Relaxed structures: HfTiN2

In HfTiN2, one Ti atom in 8 was replaced by Sn or W. All runs used one cell of 32 atoms, in which the atoms and the lattice relaxed.

Sn substituting for Ti in HfTiN2 (P4/mmm), 1 in 8, relaxed in r2SCAN (VASP):
{"group": "I4/mmm", "cell": {"a": 8.856, "c": 8.847}, "sites": [["Hf", "16n", 0, 0.2541, 0.2542], ["N", "4d", 0, 0.5, 0.25], ["N", "4e", 0, 0, 0.2494], ["N", "8f", 0.25, 0.25, 0.25], ["N", "8i", 0, 0.2489, 0], ["N", "8j", 0, 0.2492, 0.5], ["Sn", "2a", 0, 0, 0], ["Ti", "2b", 0, 0, 0.5], ["Ti", "4c", 0, 0.5, 0], ["Ti", "8h", 0.2396, 0.2396, 0.5]]}

Sn substituting for Ti in HfTiN2 (P4/mmm), 1 in 8, relaxed in LDA (VASP):
{"group": "I4/mmm", "cell": {"a": 8.752, "c": 8.738}, "sites": [["Hf", "16n", 0, 0.2539, 0.2538], ["N", "4d", 0, 0.5, 0.25], ["N", "4e", 0, 0, 0.2515], ["N", "8f", 0.25, 0.25, 0.25], ["N", "8i", 0, 0.2506, 0], ["N", "8j", 0, 0.2489, 0.5], ["Sn", "2a", 0, 0, 0], ["Ti", "2b", 0, 0, 0.5], ["Ti", "4c", 0, 0.5, 0], ["Ti", "8h", 0.24, 0.24, 0.5]]}

W substituting for Ti in HfTiN2 (P4/mmm), 1 in 8, relaxed in r2SCAN (VASP):
{"group": "I4/mmm", "cell": {"a": 8.803, "c": 8.793}, "sites": [["Hf", "16n", 0, 0.2496, 0.2493], ["N", "4d", 0, 0.5, 0.25], ["N", "4e", 0, 0, 0.2561], ["N", "8f", 0.25, 0.25, 0.25], ["N", "8i", 0, 0.2547, 0], ["N", "8j", 0, 0.25, 0.5], ["Ti", "2b", 0, 0, 0.5], ["Ti", "4c", 0, 0.5, 0], ["Ti", "8h", 0.2482, 0.2482, 0.5], ["W", "2a", 0, 0, 0]]}

W substituting for Ti in HfTiN2 (P4/mmm), 1 in 8, relaxed in LDA (VASP):
{"group": "I4/mmm", "cell": {"a": 8.697, "c": 8.683}, "sites": [["Hf", "16n", 0, 0.2499, 0.2498], ["N", "4d", 0, 0.5, 0.25], ["N", "4e", 0, 0, 0.2547], ["N", "8f", 0.25, 0.25, 0.25], ["N", "8i", 0, 0.2535, 0], ["N", "8j", 0, 0.2502, 0.5], ["Ti", "2b", 0, 0, 0.5], ["Ti", "4c", 0, 0.5, 0], ["Ti", "8h", 0.248, 0.248, 0.5], ["W", "2a", 0, 0, 0]]}
